Relaxed structures from a DFT study of Sr on Ga's site in GaAs (F-43m); Sr relaxed off the site

They can include metastable forms, forms that only their symmetry keeps from distorting, and reference structures, such as a clean host or a free molecule. Many lattices were held, and may come from another functional.

A supercell with the defect (32 As, 31 Ga and 1 Sr atoms, charge -1), relaxed in r2SCAN:
64
Lattice="0 11.3437 0 -11.3437 0 0 0 0 11.3437" pbc="T T T"
Ga -8.509 2.825 0.014
Ga -5.729 5.606 0.008
Ga 0 5.664 0.002
Ga -5.67 11.334 0.002
Sr -0.416 10.921 0.42
As -4.242 1.431 1.396
As -7.112 4.223 1.434
As -1.413 4.24 1.415
As -4.333 7.002 1.392
As -9.903 7.092 1.396
As -7.094 9.921 1.414
As -9.859 1.475 1.465
As -2.091 9.243 2.092
Ga -8.474 0.057 2.838
Ga -5.666 2.825 2.84
Ga -11.277 2.86 2.838
Ga -8.509 5.669 2.84
Ga -2.826 5.673 2.827
Ga -5.662 8.508 2.828
Ga -2.925 0.025 2.926
Ga -11.309 8.41 2.926
As -1.395 1.432 4.243
As -4.246 4.252 4.248
As -7.082 7.088 4.248
As -9.903 9.94 4.243
As -7.064 1.416 4.286
As -9.92 4.271 4.287
As -1.391 7.002 4.334
As -4.333 9.944 4.334
Ga -8.507 2.828 5.672
Ga -2.839 2.826 5.667
Ga -0.007 5.606 5.731
Ga -5.67 5.664 5.672
Ga -8.509 8.496 5.667
Ga -2.827 8.508 5.663
Ga -5.729 11.329 5.73
Ga 0 11.334 5.672
As -9.923 1.41 7.092
As -4.285 1.416 7.066
As -7.089 4.245 7.091
As -1.433 4.223 7.113
As -9.919 7.051 7.066
As -4.246 7.088 7.083
As -7.112 9.902 7.113
As -1.413 9.921 7.096
Ga -2.836 0.057 8.476
Ga -5.67 2.828 8.508
Ga -0.013 2.825 8.511
Ga -8.507 5.665 8.508
Ga -2.839 5.668 8.51
Ga -11.277 8.499 8.477
Ga -5.666 8.496 8.51
Ga -8.51 11.321 8.511
As -7.09 1.41 9.925
As -1.463 1.474 9.862
As -9.923 4.244 9.925
As -4.285 4.271 9.921
As -7.065 7.05 9.92
As -1.394 7.092 9.904
As -9.862 9.873 9.863
As -4.242 9.94 9.904
Ga -2.837 2.86 11.278
Ga -2.924 8.41 11.31
Ga -8.476 8.499 11.278

A supercell with the defect (108 As, 107 Ga and 1 Sr atoms, charge -1), relaxed in r2SCAN:
216
Lattice="0 17.0155 0 -17.0155 0 0 0 0 17.0155" pbc="T T T"
Ga -5.664 -0.001 0.001
Ga -8.507 2.837 -0.002
Ga -14.15 2.866 0.015
Ga -11.331 5.684 0.001
Ga -5.692 5.695 0
Ga -14.178 8.509 -0.002
Ga -8.526 8.489 -0.001
Ga -11.32 11.323 0
Ga -0.001 11.351 0.001
Sr -0.368 16.647 0.369
As -9.924 1.419 1.417
As -4.242 1.439 1.396
As -1.411 4.245 1.411
As -12.732 4.283 1.418
As -7.092 4.258 1.419
As -15.596 7.091 1.417
As -9.927 7.088 1.425
As -4.253 7.092 1.419
As -12.758 9.923 1.419
As -7.131 9.885 1.429
As -1.419 9.93 1.419
As -4.342 12.674 1.392
As -15.576 12.773 1.396
As -9.923 12.762 1.419
As -12.77 15.604 1.411
As -7.086 15.596 1.419
As -15.496 1.52 1.483
As -2.054 14.961 2.054
Ga -8.504 0.003 2.836
Ga -14.138 0.068 2.846
Ga -11.337 2.844 2.837
Ga -5.668 2.836 2.832
Ga -16.948 2.877 2.846
Ga -14.172 5.678 2.837
Ga -8.507 5.672 2.839
Ga -2.825 5.667 2.825
Ga -17.012 8.511 2.836
Ga -11.343 8.509 2.839
Ga -5.672 8.504 2.84
Ga -14.18 11.348 2.832
Ga -8.512 11.344 2.84
Ga -2.838 11.353 2.838
Ga -11.349 14.191 2.825
Ga -5.662 14.178 2.838
Ga -2.927 0.029 2.927
Ga -16.986 14.088 2.927
As -1.396 1.439 4.242
As -4.25 4.256 4.25
As -12.76 12.766 4.25
As -15.576 15.619 4.242
As -12.718 1.427 4.293
As -7.096 1.425 4.261
As -15.589 4.297 4.293
As -9.924 4.261 4.259
As -12.755 7.091 4.259
As -7.089 7.087 4.258
As -1.419 7.092 4.253
As -15.59 9.92 4.261
As -9.928 9.926 4.258
As -4.255 9.925 4.255
As -1.392 12.674 4.342
As -7.09 12.761 4.255
As -9.923 15.597 4.253
As -4.342 15.623 4.342
Ga -11.32 0 5.692
Ga -5.739 0.005 5.739
Ga -0.001 -0.001 5.664
Ga -14.173 2.842 5.676
Ga -8.51 2.842 5.671
Ga -2.832 2.836 5.668
Ga -11.342 5.674 5.674
Ga -5.671 5.667 5.671
Ga 0 5.695 5.692
Ga -14.173 8.505 5.671
Ga -8.507 8.508 5.672
Ga -2.84 8.504 5.672
Ga -17.01 11.276 5.739
Ga -11.348 11.344 5.671
Ga -5.672 11.344 5.671
Ga -14.18 14.184 5.668
Ga -8.512 14.175 5.672
Ga -2.838 14.178 5.662
As -15.597 1.419 7.086
As -9.916 1.424 7.102
As -4.261 1.425 7.096
As -12.757 4.259 7.096
As -7.091 4.255 7.09
As -1.419 4.258 7.092
As -15.592 7.099 7.102
As -9.924 7.091 7.091
As -4.258 7.087 7.089
As -12.76 9.925 7.09
As -7.09 9.926 7.09
As -1.429 9.885 7.131
As -15.59 12.755 7.096
As -9.928 12.757 7.089
As -4.255 12.76 7.09
As -12.758 15.596 7.092
As -7.131 15.587 7.131
As -1.419 15.597 7.085
Ga -14.178 0.002 8.507
Ga -8.526 0.001 8.526
Ga -2.836 0.003 8.504
Ga -11.343 2.839 8.51
Ga -5.671 2.842 8.51
Ga 0.002 2.837 8.507
Ga -14.177 5.672 8.51
Ga -8.508 5.673 8.507
Ga -2.839 5.672 8.507
Ga -11.343 8.508 8.507
Ga -5.672 8.508 8.507
Ga 0.001 8.489 8.526
Ga -14.173 11.345 8.51
Ga -8.507 11.343 8.507
Ga -2.84 11.344 8.512
Ga -17.012 14.179 8.504
Ga -11.343 14.176 8.507
Ga -5.672 14.175 8.512
As -12.759 1.42 9.924
As -7.102 1.424 9.916
As -1.417 1.419 9.924
As -15.595 4.256 9.924
As -9.926 4.257 9.926
As -4.259 4.261 9.924
As -12.759 7.089 9.926
As -7.091 7.091 9.924
As -1.425 7.088 9.927
As -15.592 9.913 9.916
As -9.924 9.924 9.924
As -4.258 9.926 9.928
As -12.755 12.757 9.924
As -7.089 12.757 9.928
As -1.419 12.762 9.923
As -15.596 15.598 9.924
As -9.927 15.591 9.927
As -4.253 15.597 9.923
Ga -17.013 0.003 11.347
Ga -11.331 -0.001 11.331
Ga -5.692 0 11.32
Ga -14.182 2.833 11.345
Ga -8.51 2.839 11.343
Ga -2.837 2.844 11.337
Ga -11.345 5.67 11.345
Ga -5.674 5.674 11.342
Ga -0.001 5.684 11.331
Ga -14.177 8.505 11.343
Ga -8.508 8.508 11.343
Ga -2.839 8.509 11.343
Ga -11.342 11.341 11.342
Ga -5.671 11.344 11.348
Ga 0 11.323 11.32
Ga -14.172 14.178 11.337
Ga -8.507 14.176 11.343
Ga -2.825 14.191 11.349
As -4.293 1.427 12.718
As -1.418 4.283 12.732
As -15.589 12.723 12.718
As -12.733 15.598 12.732
As -15.594 1.421 12.763
As -9.924 1.42 12.759
As -12.762 4.254 12.762
As -7.096 4.259 12.757
As -15.595 7.091 12.759
As -9.926 7.089 12.759
As -4.259 7.091 12.755
As -12.757 9.919 12.757
As -7.09 9.925 12.76
As -1.419 9.923 12.758
As -9.924 12.757 12.755
As -4.25 12.766 12.76
As -7.092 15.596 12.758
As -1.411 15.604 12.77
Ga -2.846 0.068 14.138
Ga -0.016 2.865 14.15
Ga -16.948 14.169 14.138
Ga -14.15 17 14.15
Ga -8.507 0.002 14.178
Ga -11.345 2.833 14.182
Ga -5.676 2.843 14.173
Ga -14.182 5.67 14.182
Ga -8.51 5.672 14.177
Ga -2.837 5.678 14.172
Ga -11.343 8.505 14.177
Ga -5.671 8.505 14.173
Ga 0.002 8.509 14.178
Ga -14.173 11.339 14.173
Ga -8.51 11.344 14.173
Ga -2.832 11.348 14.18
Ga -11.337 14.178 14.172
Ga -5.668 14.184 14.18
As -1.483 1.519 15.496
As -15.496 15.532 15.496
As -12.763 1.421 15.594
As -7.086 1.419 15.597
As -15.594 4.253 15.594
As -9.924 4.256 15.595
As -4.293 4.297 15.589
As -12.759 7.091 15.595
As -7.102 7.099 15.592
As -1.417 7.091 15.596
As -15.597 9.929 15.597
As -9.916 9.913 15.592
As -4.261 9.92 15.59
As -12.718 12.722 15.589
As -7.096 12.755 15.59
As -1.396 12.773 15.576
As -9.924 15.598 15.596
As -4.242 15.619 15.576
Ga -2.846 2.877 16.948
Ga -14.138 14.169 16.948
Ga -11.347 0.003 17.013
Ga -17.013 5.668 17.013
Ga -2.836 8.511 17.012
Ga -5.739 11.276 17.01
Ga -2.927 14.088 16.986
Ga -8.504 14.179 17.012

A supercell with the defect (32 As, 31 Ga and 1 Sr atoms, charge -1), relaxed in HSE06 with r2SCAN's correction to the forces for the k-mesh:
64
Lattice="0 11.3332 0 -11.3332 0 0 0 0 11.3332" pbc="T T T"
Ga -8.498 2.834 0.009
Ga -5.721 5.613 0.004
Sr -0.414 10.92 0.415
As -4.235 1.443 1.389
As -7.102 4.231 1.427
As -1.408 4.249 1.408
As -4.322 7.011 1.384
As -9.889 7.098 1.389
As -7.084 9.924 1.408
As -9.847 1.486 1.461
As -2.089 9.244 2.088
Ga -8.463 0.068 2.831
Ga -5.657 2.836 2.834
Ga -11.265 2.87 2.832
Ga -8.497 5.676 2.834
Ga -2.819 5.684 2.818
Ga -5.649 8.514 2.819
Ga -2.918 0.04 2.918
Ga -11.293 8.415 2.918
As -1.39 1.444 4.235
As -4.237 4.263 4.237
As -7.07 7.096 4.237
As -9.889 9.943 4.235
As -7.054 1.428 4.277
As -9.906 4.28 4.277
As -1.384 7.011 4.322
As -4.322 9.949 4.322
Ga -2.819 8.515 5.649
Ga -11.331 0.003 5.662
Ga -8.495 2.838 5.662
Ga -2.834 2.836 5.657
Ga -0.004 5.613 5.72
Ga -5.661 5.672 5.661
Ga -8.497 8.499 5.657
Ga -5.72 11.33 5.72
As -9.91 1.422 7.08
As -4.277 1.427 7.054
As -1.427 4.231 7.102
As -7.078 4.255 7.078
As -9.906 7.057 7.054
As -4.237 7.096 7.069
As -7.101 9.905 7.101
As -1.408 9.924 7.084
Ga -2.831 0.068 8.463
Ga -5.662 2.838 8.495
Ga -0.009 2.834 8.498
Ga -8.495 5.671 8.495
Ga -2.834 5.676 8.497
Ga -11.265 8.502 8.463
Ga -5.657 8.499 8.497
Ga -8.498 11.323 8.498
As -1.46 1.485 9.847
As -9.848 9.874 9.848
As -7.08 1.422 9.91
As -9.91 4.253 9.91
As -4.277 4.28 9.906
As -7.054 7.057 9.905
As -1.389 7.098 9.889
As -4.235 9.943 9.889
Ga -5.663 0.002 11.33
Ga -2.832 2.87 11.265
Ga -11.33 5.67 11.33
Ga -2.918 8.415 11.292
Ga -8.464 8.502 11.264

A supercell with the defect (32 As, 31 Ga and 1 Sr atoms, charge -1), relaxed in PBEsol with r2SCAN's correction to the forces for the k-mesh:
64
Lattice="0 11.3667 0 -11.3667 0 0 0 0 11.3667" pbc="T T T"
Ga -8.529 2.837 0.005
Ga -5.745 5.623 0.005
Sr -0.467 10.902 0.468
As -9.907 1.459 1.425
As -4.239 1.454 1.386
As -7.131 4.235 1.435
As -1.409 4.264 1.409
As -4.337 7.031 1.386
As -9.912 7.127 1.386
As -7.102 9.957 1.409
As -2.15 9.216 2.149
Ga -8.49 0.078 2.824
Ga -5.668 2.844 2.84
Ga -11.288 2.876 2.824
Ga -8.523 5.697 2.84
Ga -2.824 5.702 2.824
Ga -5.665 8.542 2.825
Ga -2.924 0.045 2.924
Ga -11.32 8.443 2.923
As -1.387 1.454 4.239
As -4.247 4.278 4.247
As -7.088 7.119 4.247
As -9.911 9.98 4.239
As -7.074 1.433 4.285
As -9.935 4.293 4.286
As -1.386 7.031 4.336
As -4.337 9.98 4.336
Ga -11.362 0.004 5.673
Ga -8.518 2.849 5.675
Ga -2.84 2.844 5.669
Ga -0.005 5.623 5.745
Ga -5.676 5.689 5.676
Ga -8.522 8.526 5.668
Ga -2.825 8.542 5.664
Ga -5.744 11.363 5.744
As -9.938 1.428 7.097
As -4.285 1.432 7.074
As -1.435 4.235 7.131
As -7.098 4.269 7.098
As -9.935 7.082 7.074
As -4.247 7.119 7.087
As -7.131 9.932 7.13
As -1.409 9.957 7.102
Ga -2.824 0.078 8.49
Ga -5.675 2.849 8.518
Ga -0.005 2.836 8.53
Ga -8.518 5.692 8.518
Ga -2.84 5.697 8.523
Ga -11.288 8.543 8.491
Ga -5.668 8.526 8.522
Ga -8.53 11.36 8.529
As -7.097 1.428 9.938
As -1.424 1.458 9.908
As -9.938 4.269 9.938
As -4.286 4.293 9.935
As -7.074 7.082 9.934
As -1.387 7.126 9.911
As -9.909 9.944 9.909
As -4.239 9.98 9.911
Ga -2.824 2.876 11.288
Ga -2.924 8.442 11.319
Ga -8.492 8.543 11.288
Ga -5.673 0.004 11.362
Ga -11.362 5.693 11.362
